Relaxed structures: Sr2Sn

In Sr2Sn, every Sn atom was replaced by Si, Ge or Pb. Each began in the structure of Sr2Sn, and the atoms and the lattice relaxed within its symmetry.

Sr2Sn (Pnma), relaxed in PBEsol (VASP):
{"group": "Pnma", "cell": {"a": 8.193, "b": 5.357, "c": 10.013}, "sites": [["Sn", "4c", 0.2484, 0.75, 0.1054], ["Sr", "4c", 0.0203, 0.75, 0.8151], ["Sr", "4c", 0.1604, 0.75, 0.4261]]}

Sr2Ge (Pnma), relaxed in PBEsol (VASP):
{"group": "Pnma", "cell": {"a": 8.013, "b": 5.123, "c": 9.511}, "sites": [["Ge", "4c", 0.2476, 0.25, 0.6017], ["Sr", "4c", 0.0184, 0.75, 0.8242], ["Sr", "4c", 0.1526, 0.75, 0.4216]]}

Sr2Pb (Pnma), held on the lattice of Sr2Sn, relaxed in PBEsol (VASP):
{"group": "Pnma", "cell": {"a": 8.197, "b": 5.356, "c": 10.012}, "sites": [["Pb", "4c", 0.2479, 0.75, 0.105], ["Sr", "4c", 0.0202, 0.75, 0.8128], ["Sr", "4c", 0.1623, 0.75, 0.4259]]}
